Orthorhombic CaYAuTe3 from first principles

CaYAuTe3 was built from BaYAgTe3 (Cmcm) by replacing Ba by Ca, then replacing Ag by Au.

The geometry is from r2SCAN (500 eV cutoff) under symmetry constraints. Single-point runs followed with the hybrid HSE06. Values from PBEsol and the machine-learned potential PET-MAD-S 1.6 follow a separate relaxation.

Computing times, on virtual CPUs of a shared AMD EPYC server
Method | k-points | One run
r2SCAN | 6×6×2 | 87 s on 1 CPU
PBEsol | 6×6×2 | 53 s on 1 CPU
HSE06 | 4×4×1 | 43 s on 2 CPUs
PET-MAD-S 1.6 | n/a | under 1 s on 1 CPU
One run is the wall time to compute the 12-atom cell from scratch, at fixed geometry with those k-points, plus any analysis of its bands, orbitals and charges, which differs between methods.

Spin-orbit coupling is left out of the properties listed below, though the crystal holds Te.

The crystal is orthorhombic (Cmcm). Its primitive cell in POSCAR format:
CaYAuTe3
1.0
2.1408 -7.2338 0
2.1408 7.2338 0
0 0 11.4148
Y Au Te Ca
2 2 6 2
Direct
0 0 0
0 0 0.5
0.5297 0.4703 0.25
0.4703 0.5297 0.75
0.9028 0.0972 0.25
0.0972 0.9028 0.75
0.6464 0.3536 0.0606
0.3536 0.6464 0.9394
0.3536 0.6464 0.5606
0.6464 0.3536 0.4394
0.2281 0.7719 0.25
0.7719 0.2281 0.75

Y has 6 Te at 3.09 to 3.18 Å.

At 0 K, r2SCAN finds a vibration that is very soft or unstable.

Property | r2SCAN | HSE06 | PBEsol | PET-MAD-S 1.6
Band gap (eV) | 0.90 | 1.23 | 0.43 | n/a
Formation energy (eV/atom) | −1.316 | n/a | −1.141 | −1.342
Volume per atom (Å³) | 29.46 | n/a | 27.92 | 29.24
Bulk modulus (GPa) | n/a | n/a | 45 | n/a
Harmonic-mean electron mass (m_e) | 0.540 | n/a | 0.424 | n/a
Harmonic-mean hole mass (m_e) | 0.32 | n/a | 0.24 | n/a

In r2SCAN the gap is indirect; the valence edge is mainly Te p; the conduction edge is mainly Y d.